Relaxed structures: NbRh

Shear strain was applied to NbRh between [010] and [100]. The strain is the decrease of the right angle between them, in hundredths of a radian. Only the atoms relaxed in the strained cells.

NbRh (Pmma), +1.5% shear strain between [010] and [100], relaxed in r2SCAN (VASP):
{"group": "P2/c", "cell": {"a": 2.812, "b": 4.885, "c": 4.582, "beta": 90.86}, "sites": [["Nb", "2e", 0, 0.1999, 0.75], ["Rh", "2f", 0.5, 0.3105, 0.25]]}

NbRh (Pmma), +1.5% shear strain between [010] and [100], relaxed in PBEsol (VASP):
{"group": "P2/c", "cell": {"a": 2.8, "b": 4.857, "c": 4.525, "beta": 90.86}, "sites": [["Nb", "2e", 0, 0.1957, 0.75], ["Rh", "2f", 0.5, 0.3127, 0.25]]}

NbRh (Pmma), +3% shear strain between [010] and [100], relaxed in r2SCAN (VASP):
{"group": "P2/c", "cell": {"a": 2.812, "b": 4.885, "c": 4.582, "beta": 91.72}, "sites": [["Nb", "2e", 0, 0.2, 0.75], ["Rh", "2f", 0.5, 0.3106, 0.25]]}

NbRh (Pmma), +3% shear strain between [010] and [100], relaxed in PBEsol (VASP):
{"group": "P2/c", "cell": {"a": 2.8, "b": 4.857, "c": 4.525, "beta": 91.72}, "sites": [["Nb", "2e", 0, 0.1956, 0.75], ["Rh", "2f", 0.5, 0.3128, 0.25]]}

NbRh (Pmma), +4.5% shear strain between [010] and [100], relaxed in r2SCAN (VASP):
{"group": "P2/c", "cell": {"a": 2.813, "b": 4.885, "c": 4.583, "beta": 92.58}, "sites": [["Nb", "2e", 0, 0.2, 0.75], ["Rh", "2f", 0.5, 0.3108, 0.25]]}

NbRh (Pmma), +4.5% shear strain between [010] and [100], relaxed in PBEsol (VASP):
{"group": "P2/c", "cell": {"a": 2.8, "b": 4.857, "c": 4.526, "beta": 92.58}, "sites": [["Nb", "2e", 0, 0.1955, 0.75], ["Rh", "2f", 0.5, 0.3129, 0.25]]}
